Relaxed structures from a DFT study of Sb on Si's site in MoSi2 (P6222)

They can include metastable forms and reference structures, such as a clean host or a free molecule. Learned potentials proposed many of the starting structures, and made any amorphous part.

A periodic cell (Mo24SbSi47, charge +1), relaxed in r2SCAN:
72
Lattice="0 -7.9397 -6.5772 0 -7.9397 6.5772 -9.1679 0 -6.5772" pbc="T T T"
Si -8.028 -8.602 -10.953
Mo -8.026 -9.926 -8.772
Si -5.711 -8.592 -8.771
Si -8.046 -7.293 -8.764
Mo -5.724 -5.955 -8.761
Si -7.993 -4.616 -8.756
Sb -9.163 -14.592 -6.578
Si -6.806 -13.161 -6.563
Mo -9.165 -11.869 -6.572
Mo -4.576 -11.9 -6.577
Si -6.865 -10.593 -6.578
Si -4.601 -9.248 -6.585
Mo -2.33 -7.969 -6.573
Mo -6.875 -7.942 -6.576
Si -4.584 -6.652 -6.58
Si -9.158 -6.645 -6.58
Si -6.879 -5.269 -6.578
Mo -4.589 -3.962 -6.572
Si -6.859 -2.671 -6.575
Si -5.705 -15.228 -4.377
Si -5.728 -12.554 -4.365
Si -8 -11.257 -4.378
Si -3.421 -11.255 -4.389
Mo -5.731 -9.922 -4.387
Mo -1.152 -9.922 -4.381
Si -8.039 -8.614 -4.415
Si -3.478 -8.601 -4.383
Si -5.716 -7.286 -4.391
Mo -3.441 -5.954 -4.389
Mo -8.02 -5.95 -4.402
Si -5.747 -4.618 -4.384
Si -1.168 -4.615 -4.375
Si -8.005 -3.319 -4.383
Si -3.425 -3.316 -4.385
Mo -5.729 -1.987 -4.385
Mo -7.988 -13.875 -4.338
Si -1.201 -7.329 -4.282
Si -7.981 -7.329 -2.301
Si -3.474 -15.229 -2.203
Mo -1.185 -13.879 -2.248
Si -3.437 -12.557 -2.213
Si -5.757 -11.256 -2.189
Si -1.18 -11.26 -2.199
Mo -8.021 -9.924 -2.2
Mo -3.441 -9.927 -2.197
Si -5.686 -8.6 -2.193
Si -1.125 -8.614 -2.162
Si -3.461 -7.288 -2.188
Mo -5.731 -5.955 -2.196
Mo -1.152 -5.951 -2.183
Si -7.996 -4.616 -2.201
Si -3.417 -4.62 -2.194
Si -5.754 -3.317 -2.195
Si -1.174 -3.32 -2.196
Mo -3.444 -1.99 -2.201
Si -2.374 -13.161 -0.017
Si -2.283 -10.593 -0.002
Si -4.578 -9.248 0.004
Si -0.006 -9.239 -0.002
Mo -6.833 -7.966 0.002
Mo -2.286 -7.942 0.004
Si -4.566 -6.652 -0.001
Si -2.302 -5.268 -0.004
Mo 0.001 -3.973 0.004
Si -2.293 -2.672 -0.005
Si -0.01 -1.415 -0.003
Mo -1.147 -9.922 2.189
Si -3.454 -8.59 2.193
Si -1.133 -7.291 2.183
Mo -3.449 -5.951 2.175
Si -1.172 -4.615 2.179
Si -1.135 -8.602 4.374

A periodic cell (Mo24SbSi47, charge -1), relaxed in r2SCAN:
72
Lattice="0 -7.9397 -6.5772 0 -7.9397 6.5772 -9.1679 0 -6.5772" pbc="T T T"
Si -8.027 -8.597 -10.961
Mo -8.013 -9.922 -8.763
Si -5.718 -8.584 -8.776
Si -8.056 -7.288 -8.759
Mo -5.728 -5.954 -8.751
Si -8.016 -4.61 -8.744
Sb -9.151 -14.6 -6.554
Mo -4.577 -11.906 -6.569
Si -6.869 -10.608 -6.569
Si -4.61 -9.246 -6.582
Mo -6.886 -7.952 -6.566
Mo -2.362 -7.955 -6.578
Si -4.587 -6.663 -6.575
Si -6.886 -5.271 -6.574
Mo -4.595 -3.97 -6.565
Si -6.859 -2.679 -6.586
Si -6.793 -13.21 -6.533
Si -5.746 -15.209 -4.412
Si -5.75 -12.557 -4.356
Si -8.002 -11.268 -4.374
Si -3.424 -11.262 -4.385
Mo -1.151 -9.952 -4.366
Mo -5.724 -9.921 -4.377
Si -8.052 -8.623 -4.404
Si -3.476 -8.611 -4.383
Si -5.718 -7.296 -4.382
Mo -8.02 -5.958 -4.394
Mo -3.444 -5.96 -4.384
Si -5.75 -4.621 -4.379
Si -1.176 -4.619 -4.362
Si -8.01 -3.317 -4.375
Si -3.428 -3.323 -4.38
Mo -5.736 -1.99 -4.379
Mo -8.005 -13.822 -4.275
Si -1.192 -7.34 -4.27
Si -7.986 -7.346 -2.291
Si -3.481 -15.227 -2.198
Mo -1.179 -13.882 -2.25
Si -3.436 -12.563 -2.205
Si -5.766 -11.266 -2.187
Si -1.179 -11.272 -2.191
Mo -8.054 -9.954 -2.213
Mo -3.435 -9.943 -2.197
Si -5.68 -8.629 -2.197
Si -1.126 -8.63 -2.161
Si -3.46 -7.297 -2.182
Mo -5.725 -5.957 -2.194
Mo -1.19 -5.966 -2.156
Si -7.986 -4.621 -2.186
Si -3.427 -4.629 -2.186
Si -5.755 -3.319 -2.187
Si -1.188 -3.327 -2.19
Mo -3.456 -1.991 -2.197
Mo -6.777 -8.012 -0.068
Si -2.369 -13.177 -0.014
Mo -0.009 -11.87 -0.002
Si -2.287 -10.604 0
Si -4.572 -9.252 0.001
Si -0.012 -9.238 0.002
Mo -2.273 -7.951 0.016
Si -4.574 -6.682 0
Si -0.001 -6.661 0.006
Si -2.317 -5.276 0.009
Mo -0.008 -3.979 0.01
Si -2.306 -2.671 0.001
Si -0.003 -1.421 0
Mo -1.163 -9.926 2.193
Si -3.469 -8.588 2.195
Si -1.137 -7.3 2.198
Mo -3.469 -5.957 2.191
Si -1.181 -4.617 2.187
Si -1.143 -8.607 4.393

A periodic cell (Mo24SbSi47, atomic moments summing to 0.8 μB), relaxed in r2SCAN:
72
Lattice="0 -7.9397 -6.5772 0 -7.9397 6.5772 -9.1679 0 -6.5772" pbc="T T T"
Si -8.027 -8.599 -10.958
Mo -8.017 -9.92 -8.771
Si -5.71 -8.588 -8.773
Si -8.047 -7.288 -8.768
Mo -5.726 -5.952 -8.761
Si -7.999 -4.615 -8.756
Sb -9.161 -14.596 -6.577
Si -6.803 -13.17 -6.56
Mo -4.575 -11.899 -6.575
Si -6.865 -10.594 -6.576
Si -4.604 -9.242 -6.585
Mo -2.354 -7.961 -6.574
Mo -6.88 -7.947 -6.573
Si -9.16 -6.651 -6.579
Si -4.583 -6.656 -6.581
Si -6.879 -5.269 -6.58
Mo -4.588 -3.964 -6.57
Si -6.856 -2.667 -6.58
Si -5.712 -15.222 -4.385
Si -5.734 -12.553 -4.365
Si -8 -11.261 -4.379
Si -3.419 -11.255 -4.389
Mo -5.726 -9.921 -4.386
Mo -1.147 -9.933 -4.377
Si -8.042 -8.617 -4.412
Si -3.475 -8.605 -4.385
Si -5.716 -7.288 -4.39
Mo -8.014 -5.951 -4.405
Mo -3.442 -5.952 -4.387
Si -5.746 -4.617 -4.384
Si -1.171 -4.616 -4.374
Si -8.003 -3.316 -4.382
Si -3.424 -3.316 -4.385
Mo -5.728 -1.986 -4.385
Mo -7.994 -13.857 -4.327
Si -1.2 -7.334 -4.282
Mo -1.176 -13.868 -2.258
Si -7.979 -7.331 -2.3
Si -3.471 -15.223 -2.2
Si -3.43 -12.555 -2.213
Si -5.758 -11.258 -2.19
Si -1.177 -11.261 -2.199
Mo -8.029 -9.935 -2.207
Mo -3.441 -9.93 -2.198
Si -5.687 -8.61 -2.193
Si -1.123 -8.618 -2.164
Si -3.462 -7.291 -2.188
Mo -5.728 -5.953 -2.195
Mo -1.163 -5.955 -2.175
Si -7.994 -4.616 -2.2
Si -3.418 -4.62 -2.193
Si -5.753 -3.316 -2.194
Si -1.178 -3.321 -2.196
Mo -3.446 -1.987 -2.201
Si -2.373 -13.17 -0.021
Mo -0.001 -11.862 0.002
Si -2.282 -10.594 -0.004
Si -4.575 -9.247 0.002
Si -0.007 -9.235 -0.002
Mo -6.808 -7.977 -0.01
Mo -2.279 -7.941 0.007
Si -4.566 -6.659 -0.001
Si -2.305 -5.268 0
Mo 0 -3.974 0.004
Si -2.297 -2.665 -0.004
Si -0.007 -1.416 -0.002
Mo -1.153 -9.921 2.188
Si -3.456 -8.586 2.193
Si -1.131 -7.291 2.187
Mo -3.457 -5.952 2.18
Si -1.171 -4.611 2.178
Si -1.135 -8.602 4.38

A periodic cell (Mo54SbSi107, atomic moments summing to 0.8 μB), relaxed in r2SCAN:
162
Lattice="0 0 13.1544 13.7519 0 0 6.876 11.9095 0" pbc="T T T"
Si 4.595 1.286 0.001
Sb 13.752 1.288 0.003
Si 2.372 2.713 0.02
Si 6.877 2.666 -0.001
Si 6.876 5.267 -0.001
Si 16.046 5.289 0.002
Si 4.585 6.633 0.001
Si 13.753 6.646 -0.001
Si 13.752 9.237 -0.001
Si 18.32 9.23 0.001
Si 6.877 10.484 0
Si 11.477 10.596 0.004
Si 3.47 0.645 2.201
Si 8.037 0.646 2.193
Mo 5.734 1.981 2.195
Mo 10.313 1.98 2.192
Si 3.439 3.327 2.218
Si 8.002 3.317 2.193
Si 12.582 3.327 2.201
Si 5.755 4.617 2.196
Si 10.33 4.619 2.192
Si 14.924 4.624 2.198
Mo 3.44 5.954 2.2
Mo 8.022 5.952 2.193
Mo 12.604 5.955 2.197
Si 5.708 7.282 2.196
Si 10.297 7.287 2.193
Si 14.877 7.288 2.195
Si 8.046 8.58 2.197
Si 12.625 8.584 2.194
Si 17.207 8.58 2.198
Mo 5.727 9.915 2.207
Mo 10.317 9.916 2.199
Mo 14.894 9.918 2.198
Si 8.016 11.241 2.202
Si 17.145 11.242 2.192
Si 12.591 11.255 2.194
Si 12.554 0.602 2.299
Mo 1.183 1.998 2.256
Si 1.131 0.64 4.395
Si 5.714 0.646 4.386
Si 10.291 0.642 4.39
Mo 3.453 1.984 4.397
Mo 8.024 1.981 4.383
Mo 12.601 1.985 4.397
Si 5.751 3.317 4.388
Si 10.331 3.32 4.384
Si 14.926 3.332 4.401
Si 3.425 4.622 4.394
Si 8.003 4.615 4.384
Si 12.588 4.62 4.387
Mo 5.733 5.951 4.387
Mo 10.315 5.952 4.383
Mo 14.901 5.955 4.388
Si 8.043 7.285 4.387
Si 12.627 7.29 4.385
Si 17.21 7.287 4.388
Si 5.709 8.575 4.387
Si 10.297 8.582 4.385
Si 14.878 8.583 4.387
Mo 8.024 9.918 4.389
Mo 12.609 9.921 4.387
Mo 17.188 9.919 4.388
Si 19.501 11.232 4.419
Si 10.339 11.257 4.387
Si 14.915 11.256 4.386
Si 4.589 1.298 6.576
Si 9.163 1.298 6.575
Si 13.752 1.295 6.576
Si 2.299 2.669 6.577
Si 6.877 2.666 6.576
Si 11.455 2.668 6.575
Mo 4.588 3.972 6.577
Mo 9.166 3.971 6.568
Mo 13.753 3.97 6.572
Si 6.876 5.268 6.576
Si 11.459 5.272 6.572
Si 16.045 5.272 6.58
Si 4.585 6.633 6.578
Si 9.169 6.633 6.574
Si 13.753 6.637 6.576
Mo 6.877 7.935 6.573
Mo 11.46 7.937 6.571
Mo 16.046 7.937 6.574
Si 9.171 9.235 6.573
Si 13.752 9.238 6.576
Si 18.333 9.234 6.579
Si 6.877 10.598 6.577
Si 11.464 10.605 6.576
Si 16.042 10.606 6.577
Mo 9.17 11.905 6.57
Mo 13.753 11.907 6.572
Mo 18.335 11.904 6.575
Si 8.005 11.232 8.733
Si 3.462 0.643 8.761
Si 8.039 0.646 8.764
Si 12.623 0.641 8.758
Mo 1.15 1.984 8.759
Mo 5.729 1.98 8.773
Mo 10.301 1.983 8.761
Si 3.422 3.319 8.767
Si 8.002 3.316 8.763
Si 12.579 3.331 8.751
Si 5.75 4.615 8.767
Si 10.328 4.623 8.757
Si 14.917 4.621 8.764
Mo 3.438 5.951 8.773
Mo 8.02 5.95 8.77
Mo 12.604 5.955 8.768
Si 5.71 7.284 8.765
Si 10.296 7.286 8.763
Si 14.878 7.289 8.766
Si 8.044 8.575 8.765
Si 12.627 8.584 8.764
Si 17.208 8.582 8.767
Mo 5.729 9.918 8.768
Mo 10.316 9.918 8.769
Mo 14.896 9.92 8.77
Si 12.591 11.255 8.765
Si 17.166 11.256 8.764
Si 1.198 0.602 10.854
Si 10.281 0.644 10.948
Mo 12.57 1.999 10.905
Si 10.313 3.328 10.934
Si 19.49 11.243 10.949
Si 5.715 0.646 10.958
Mo 3.44 1.982 10.963
Mo 8.018 1.981 10.96
Si 5.751 3.318 10.959
Si 14.925 3.328 10.95
Si 3.423 4.619 10.96
Si 7.997 4.616 10.956
Si 12.581 4.626 10.952
Mo 5.731 5.952 10.963
Mo 10.312 5.955 10.957
Mo 14.902 5.957 10.958
Si 8.045 7.283 10.956
Si 12.628 7.29 10.956
Si 17.208 7.288 10.959
Si 5.707 8.579 10.954
Si 10.298 8.579 10.954
Si 14.88 8.584 10.958
Mo 8.025 9.918 10.952
Mo 12.612 9.919 10.959
Mo 17.188 9.917 10.957
Si 10.36 11.244 10.959
Si 14.914 11.255 10.956
Si 11.383 2.714 13.135
Mo 9.161 3.973 13.146
Mo 13.75 4.014 13.145
Si 11.458 5.289 13.15
Mo 6.877 7.928 13.148
Mo 11.461 7.937 13.147
Mo 16.044 7.937 13.15
Si 16.029 10.596 13.148
Mo 9.216 11.872 13.146
Mo 13.753 11.904 13.148
Mo 18.29 11.878 13.147
Si 9.155 1.287 13.15
Mo 4.593 3.973 13.15
Si 9.17 6.633 13.153
Si 9.184 9.23 13.152

A periodic cell (Mo54SbSi107, charge +1), relaxed in r2SCAN:
162
Lattice="0 0 13.1544 13.7519 0 0 6.876 11.9095 0" pbc="T T T"
Si 4.597 1.289 0.003
Sb 13.752 1.287 0
Si 2.369 2.72 0.019
Si 6.876 2.67 0
Mo 4.593 3.975 0.002
Mo 13.752 4.012 -0.001
Si 6.876 5.269 0
Si 16.047 5.291 0.003
Si 4.584 6.638 0
Si 9.168 6.638 0.001
Si 13.752 6.649 0
Mo 6.876 7.933 -0.001
Mo 16.043 7.94 0.001
Si 9.183 9.233 0
Si 13.752 9.238 0
Si 18.321 9.232 0.001
Si 6.875 10.489 0
Si 11.475 10.598 0.006
Mo 9.21 11.879 0
Mo 13.752 11.907 -0.001
Si 3.472 0.647 2.205
Si 8.038 0.65 2.195
Mo 1.182 2.001 2.245
Mo 5.735 1.984 2.194
Mo 10.314 1.984 2.19
Si 3.44 3.329 2.218
Si 8.001 3.32 2.194
Si 12.58 3.33 2.203
Si 5.757 4.62 2.197
Si 10.331 4.623 2.193
Si 14.925 4.629 2.201
Mo 3.442 5.958 2.197
Mo 8.023 5.954 2.193
Mo 12.605 5.958 2.196
Si 5.709 7.284 2.195
Si 10.297 7.289 2.195
Si 14.877 7.291 2.197
Si 8.047 8.583 2.198
Si 12.625 8.588 2.196
Si 17.208 8.584 2.199
Mo 5.728 9.919 2.203
Mo 10.319 9.919 2.199
Mo 14.896 9.921 2.195
Si 8.015 11.245 2.203
Si 17.145 11.245 2.194
Si 12.591 11.257 2.197
Si 12.554 0.604 2.299
Si 1.129 0.644 4.394
Si 5.712 0.65 4.388
Si 10.29 0.647 4.391
Mo 3.451 1.988 4.396
Mo 8.022 1.984 4.383
Mo 12.601 1.987 4.394
Si 5.751 3.319 4.389
Si 10.331 3.321 4.385
Si 14.927 3.332 4.401
Si 3.423 4.626 4.395
Si 8.001 4.619 4.385
Si 12.586 4.623 4.388
Mo 5.731 5.954 4.385
Mo 10.313 5.954 4.382
Mo 14.899 5.957 4.388
Si 8.043 7.286 4.388
Si 12.627 7.291 4.386
Si 17.209 7.289 4.389
Si 5.708 8.58 4.387
Si 10.296 8.585 4.386
Si 14.877 8.588 4.388
Mo 8.021 9.921 4.388
Mo 12.607 9.924 4.387
Mo 17.187 9.922 4.388
Si 19.501 11.233 4.419
Si 10.339 11.257 4.389
Si 14.915 11.257 4.387
Si 4.588 1.298 6.579
Si 9.164 1.298 6.576
Si 13.752 1.299 6.577
Si 2.296 2.671 6.58
Si 6.876 2.669 6.578
Si 11.455 2.671 6.576
Mo 4.586 3.97 6.58
Mo 9.166 3.97 6.572
Mo 13.752 3.972 6.576
Si 6.876 5.268 6.577
Si 11.459 5.272 6.574
Si 16.045 5.272 6.582
Si 4.584 6.635 6.579
Si 9.168 6.635 6.576
Si 13.752 6.639 6.578
Mo 6.876 7.936 6.576
Mo 11.46 7.937 6.575
Mo 16.044 7.937 6.577
Si 9.171 9.234 6.575
Si 13.752 9.238 6.578
Si 18.334 9.234 6.58
Si 6.876 10.598 6.578
Si 11.462 10.607 6.578
Si 16.041 10.607 6.577
Mo 9.169 11.905 6.575
Mo 13.752 11.908 6.576
Mo 18.335 11.905 6.577
Si 8.003 11.233 8.735
Si 3.462 0.647 8.763
Si 8.039 0.65 8.766
Si 12.622 0.645 8.76
Mo 1.15 1.987 8.761
Mo 5.73 1.984 8.772
Mo 10.3 1.987 8.759
Si 3.421 3.321 8.77
Si 8.001 3.318 8.765
Si 12.577 3.331 8.754
Si 5.75 4.619 8.769
Si 10.329 4.626 8.76
Si 14.917 4.623 8.766
Mo 3.439 5.954 8.773
Mo 8.02 5.954 8.77
Mo 12.604 5.957 8.768
Si 5.71 7.286 8.767
Si 10.295 7.289 8.765
Si 14.877 7.29 8.768
Si 8.044 8.579 8.767
Si 12.626 8.588 8.766
Si 17.208 8.585 8.768
Mo 5.731 9.92 8.767
Mo 10.316 9.922 8.767
Mo 14.897 9.924 8.769
Si 12.589 11.257 8.767
Si 17.165 11.257 8.765
Si 1.197 0.604 10.855
Si 10.28 0.647 10.948
Mo 12.571 2 10.912
Si 10.312 3.329 10.937
Si 5.713 0.649 10.96
Mo 3.438 1.984 10.965
Mo 8.017 1.984 10.962
Si 5.751 3.32 10.96
Si 14.925 3.33 10.951
Si 3.421 4.622 10.961
Si 7.995 4.62 10.957
Si 12.578 4.629 10.954
Mo 5.729 5.954 10.962
Mo 10.309 5.958 10.959
Mo 14.898 5.958 10.96
Si 8.043 7.284 10.959
Si 12.627 7.291 10.957
Si 17.207 7.289 10.96
Si 5.704 8.583 10.956
Si 10.296 8.584 10.955
Si 14.878 8.588 10.959
Mo 8.023 9.919 10.953
Mo 12.607 9.921 10.96
Mo 17.184 9.919 10.956
Si 10.359 11.246 10.96
Si 19.489 11.245 10.95
Si 14.913 11.257 10.957
Si 11.383 2.72 13.136
Si 16.028 10.598 13.148
Si 9.155 1.289 13.152
Mo 9.159 3.975 13.151
Si 11.457 5.29 13.152
Mo 11.46 7.94 13.151
Mo 18.293 11.878 13.152

A periodic cell (Mo24SbSi47, charge +1), relaxed in HSE06:
72
Lattice="0 -7.9397 -6.5772 0 -7.9397 6.5772 -9.1679 0 -6.5772" pbc="T T T"
Si -8.028 -8.602 -10.953
Mo -8.026 -9.926 -8.772
Si -5.711 -8.592 -8.771
Si -8.046 -7.293 -8.764
Mo -5.724 -5.955 -8.761
Si -7.993 -4.616 -8.756
Sb -9.163 -14.592 -6.578
Si -6.806 -13.161 -6.563
Mo -9.165 -11.869 -6.572
Mo -4.576 -11.9 -6.577
Si -6.865 -10.593 -6.578
Si -4.601 -9.248 -6.585
Mo -2.33 -7.969 -6.573
Mo -6.875 -7.942 -6.576
Si -4.584 -6.652 -6.58
Si -9.158 -6.645 -6.58
Si -6.879 -5.269 -6.578
Mo -4.589 -3.962 -6.572
Si -6.859 -2.671 -6.575
Si -5.705 -15.228 -4.377
Si -5.728 -12.554 -4.365
Si -8 -11.257 -4.378
Si -3.421 -11.255 -4.389
Mo -5.731 -9.922 -4.387
Mo -1.152 -9.922 -4.381
Si -8.039 -8.614 -4.415
Si -3.478 -8.601 -4.383
Si -5.716 -7.286 -4.391
Mo -3.441 -5.954 -4.389
Mo -8.02 -5.95 -4.402
Si -5.747 -4.618 -4.384
Si -1.168 -4.615 -4.375
Si -8.005 -3.319 -4.383
Si -3.425 -3.316 -4.385
Mo -5.729 -1.987 -4.385
Mo -7.988 -13.875 -4.338
Si -1.201 -7.329 -4.282
Si -7.981 -7.329 -2.301
Si -3.474 -15.229 -2.203
Mo -1.185 -13.879 -2.248
Si -3.437 -12.557 -2.213
Si -5.757 -11.256 -2.189
Si -1.18 -11.26 -2.199
Mo -8.021 -9.924 -2.2
Mo -3.441 -9.927 -2.197
Si -5.686 -8.6 -2.193
Si -1.125 -8.614 -2.162
Si -3.461 -7.288 -2.188
Mo -5.731 -5.955 -2.196
Mo -1.152 -5.951 -2.183
Si -7.996 -4.616 -2.201
Si -3.417 -4.62 -2.194
Si -5.754 -3.317 -2.195
Si -1.174 -3.32 -2.196
Mo -3.444 -1.99 -2.201
Si -2.374 -13.161 -0.017
Si -2.283 -10.593 -0.002
Si -4.578 -9.248 0.004
Si -0.006 -9.239 -0.002
Mo -6.833 -7.966 0.002
Mo -2.286 -7.942 0.004
Si -4.566 -6.652 -0.001
Si -2.302 -5.268 -0.004
Mo 0.001 -3.973 0.004
Si -2.293 -2.672 -0.005
Si -0.01 -1.415 -0.003
Mo -1.147 -9.922 2.189
Si -3.454 -8.59 2.193
Si -1.133 -7.291 2.183
Mo -3.449 -5.951 2.175
Si -1.172 -4.615 2.179
Si -1.135 -8.602 4.374

A periodic cell (Mo24SbSi47, net moment 1 μB), relaxed in HSE06:
72
Lattice="0 -7.9397 -6.5772 0 -7.9397 6.5772 -9.1679 0 -6.5772" pbc="T T T"
Si -8.025 -8.598 -10.961
Mo -8.017 -9.919 -8.774
Si -5.712 -8.587 -8.774
Si -8.046 -7.285 -8.769
Mo -5.723 -5.95 -8.759
Si -8.001 -4.613 -8.755
Sb -9.158 -14.598 -6.572
Si -6.801 -13.174 -6.559
Mo -4.578 -11.898 -6.577
Si -6.868 -10.593 -6.578
Si -4.603 -9.241 -6.586
Mo -2.353 -7.954 -6.58
Mo -6.883 -7.945 -6.574
Si -4.585 -6.655 -6.581
Si -9.163 -6.65 -6.579
Si -6.88 -5.267 -6.58
Mo -4.588 -3.963 -6.57
Si -6.856 -2.666 -6.582
Si -5.715 -15.219 -4.389
Si -5.734 -12.554 -4.365
Si -8 -11.259 -4.381
Si -3.42 -11.255 -4.389
Mo -5.725 -9.92 -4.385
Mo -1.146 -9.935 -4.375
Si -8.041 -8.617 -4.412
Si -3.474 -8.606 -4.386
Si -5.716 -7.289 -4.39
Mo -8.015 -5.953 -4.399
Mo -3.441 -5.954 -4.386
Si -5.745 -4.618 -4.385
Si -1.17 -4.615 -4.373
Si -8.004 -3.315 -4.383
Si -3.424 -3.316 -4.385
Mo -5.727 -1.989 -4.382
Mo -7.995 -13.843 -4.318
Si -1.197 -7.331 -4.282
Mo -1.172 -13.872 -2.253
Si -7.978 -7.332 -2.296
Si -3.473 -15.225 -2.202
Si -3.43 -12.555 -2.211
Si -5.758 -11.258 -2.191
Si -1.175 -11.262 -2.198
Mo -8.035 -9.938 -2.213
Mo -3.437 -9.931 -2.197
Si -5.686 -8.612 -2.193
Si -1.124 -8.617 -2.165
Si -3.461 -7.292 -2.187
Mo -5.727 -5.953 -2.196
Mo -1.169 -5.956 -2.173
Si -7.992 -4.614 -2.2
Si -3.42 -4.619 -2.192
Si -5.752 -3.316 -2.193
Si -1.179 -3.322 -2.196
Mo -3.447 -1.988 -2.203
Si -2.371 -13.17 -0.018
Mo -0.001 -11.868 -0.002
Si -2.283 -10.594 -0.003
Si -4.573 -9.248 0.002
Si -0.007 -9.237 -0.003
Mo -6.796 -7.986 -0.02
Mo -2.28 -7.942 0.007
Si -4.568 -6.66 0
Si -2.307 -5.268 0
Mo -0.002 -3.97 0.002
Si -2.301 -2.662 -0.006
Si -0.003 -1.415 -0.003
Mo -1.151 -9.918 2.191
Si -3.456 -8.588 2.193
Si -1.133 -7.29 2.189
Mo -3.456 -5.954 2.184
Si -1.173 -4.612 2.179
Si -1.138 -8.604 4.38

A periodic cell (Mo24SbSi47, charge -1), relaxed in HSE06:
72
Lattice="0 -7.9397 -6.5772 0 -7.9397 6.5772 -9.1679 0 -6.5772" pbc="T T T"
Si -8.016 -8.595 -10.962
Mo -8.024 -9.925 -8.766
Si -5.723 -8.58 -8.782
Si -8.058 -7.285 -8.752
Mo -5.725 -5.953 -8.742
Si -8.022 -4.596 -8.734
Mo -4.584 -11.904 -6.567
Si -6.871 -10.609 -6.572
Si -4.609 -9.25 -6.586
Mo -6.886 -7.95 -6.566
Mo -2.34 -7.962 -6.583
Si -4.583 -6.661 -6.576
Si -6.884 -5.271 -6.572
Mo -4.589 -3.968 -6.561
Si -6.854 -2.676 -6.592
Si -9.161 -1.423 -6.582
Sb -9.126 -14.607 -6.535
Si -6.791 -13.226 -6.516
Si -5.775 -15.199 -4.44
Si -5.763 -12.564 -4.353
Si -8.002 -11.261 -4.368
Si -3.429 -11.265 -4.387
Mo -5.724 -9.92 -4.378
Mo -1.151 -9.939 -4.375
Si -8.055 -8.62 -4.404
Si -3.475 -8.609 -4.384
Si -5.718 -7.294 -4.383
Mo -8.021 -5.958 -4.391
Mo -3.438 -5.961 -4.39
Si -5.75 -4.619 -4.38
Si -1.174 -4.613 -4.354
Si -8.01 -3.317 -4.377
Si -3.429 -3.32 -4.379
Mo -5.74 -1.987 -4.376
Si -1.195 -7.324 -4.267
Mo -8.022 -13.787 -4.222
Si -7.985 -7.346 -2.291
Si -3.489 -15.233 -2.203
Mo -1.177 -13.893 -2.235
Si -3.439 -12.566 -2.203
Si -5.764 -11.265 -2.189
Si -1.173 -11.274 -2.189
Mo -8.064 -9.95 -2.221
Mo -3.422 -9.943 -2.203
Si -5.672 -8.632 -2.206
Si -1.127 -8.626 -2.163
Si -3.454 -7.294 -2.18
Mo -5.717 -5.954 -2.2
Si -7.983 -4.625 -2.182
Si -3.433 -4.628 -2.185
Si -5.752 -3.318 -2.189
Si -1.185 -3.325 -2.191
Mo -3.456 -1.992 -2.197
Mo -1.201 -5.97 -2.147
Mo -6.759 -8.038 -0.131
Si -2.356 -13.182 -0.006
Mo 0 -11.877 0.001
Si -2.287 -10.603 0.002
Si -4.566 -9.256 -0.007
Si -0.011 -9.243 0.002
Mo -2.28 -7.959 0.017
Si -4.586 -6.689 0.002
Si -0.007 -6.659 0.008
Si -2.322 -5.28 0.01
Mo -0.012 -3.975 0.014
Si -2.311 -2.675 -0.007
Mo -1.167 -9.923 2.19
Si -3.477 -8.588 2.192
Si -1.143 -7.299 2.2
Mo -3.463 -5.956 2.192
Si -1.183 -4.62 2.192
Si -1.145 -8.611 4.387

A periodic cell (Mo24SbSi47, charge +1), relaxed in DD-RSH-CAM:
72
Lattice="0 -7.9397 -6.5772 0 -7.9397 6.5772 -9.1679 0 -6.5772" pbc="T T T"
Si -8.028 -8.602 -10.953
Mo -8.026 -9.926 -8.772
Si -5.711 -8.592 -8.771
Si -8.046 -7.293 -8.764
Mo -5.724 -5.955 -8.761
Si -7.993 -4.616 -8.756
Sb -9.163 -14.592 -6.578
Si -6.806 -13.161 -6.563
Mo -9.165 -11.869 -6.572
Mo -4.576 -11.9 -6.577
Si -6.865 -10.593 -6.578
Si -4.601 -9.248 -6.585
Mo -2.33 -7.969 -6.573
Mo -6.875 -7.942 -6.576
Si -4.584 -6.652 -6.58
Si -9.158 -6.645 -6.58
Si -6.879 -5.269 -6.578
Mo -4.589 -3.962 -6.572
Si -6.859 -2.671 -6.575
Si -5.705 -15.228 -4.377
Si -5.728 -12.554 -4.365
Si -8 -11.257 -4.378
Si -3.421 -11.255 -4.389
Mo -5.731 -9.922 -4.387
Mo -1.152 -9.922 -4.381
Si -8.039 -8.614 -4.415
Si -3.478 -8.601 -4.383
Si -5.716 -7.286 -4.391
Mo -3.441 -5.954 -4.389
Mo -8.02 -5.95 -4.402
Si -5.747 -4.618 -4.384
Si -1.168 -4.615 -4.375
Si -8.005 -3.319 -4.383
Si -3.425 -3.316 -4.385
Mo -5.729 -1.987 -4.385
Mo -7.988 -13.875 -4.338
Si -1.201 -7.329 -4.282
Si -7.981 -7.329 -2.301
Si -3.474 -15.229 -2.203
Mo -1.185 -13.879 -2.248
Si -3.437 -12.557 -2.213
Si -5.757 -11.256 -2.189
Si -1.18 -11.26 -2.199
Mo -8.021 -9.924 -2.2
Mo -3.441 -9.927 -2.197
Si -5.686 -8.6 -2.193
Si -1.125 -8.614 -2.162
Si -3.461 -7.288 -2.188
Mo -5.731 -5.955 -2.196
Mo -1.152 -5.951 -2.183
Si -7.996 -4.616 -2.201
Si -3.417 -4.62 -2.194
Si -5.754 -3.317 -2.195
Si -1.174 -3.32 -2.196
Mo -3.444 -1.99 -2.201
Si -2.374 -13.161 -0.017
Si -2.283 -10.593 -0.002
Si -4.578 -9.248 0.004
Si -0.006 -9.239 -0.002
Mo -6.833 -7.966 0.002
Mo -2.286 -7.942 0.004
Si -4.566 -6.652 -0.001
Si -2.302 -5.268 -0.004
Mo 0.001 -3.973 0.004
Si -2.293 -2.672 -0.005
Si -0.01 -1.415 -0.003
Mo -1.147 -9.922 2.189
Si -3.454 -8.59 2.193
Si -1.133 -7.291 2.183
Mo -3.449 -5.951 2.175
Si -1.172 -4.615 2.179
Si -1.135 -8.602 4.374
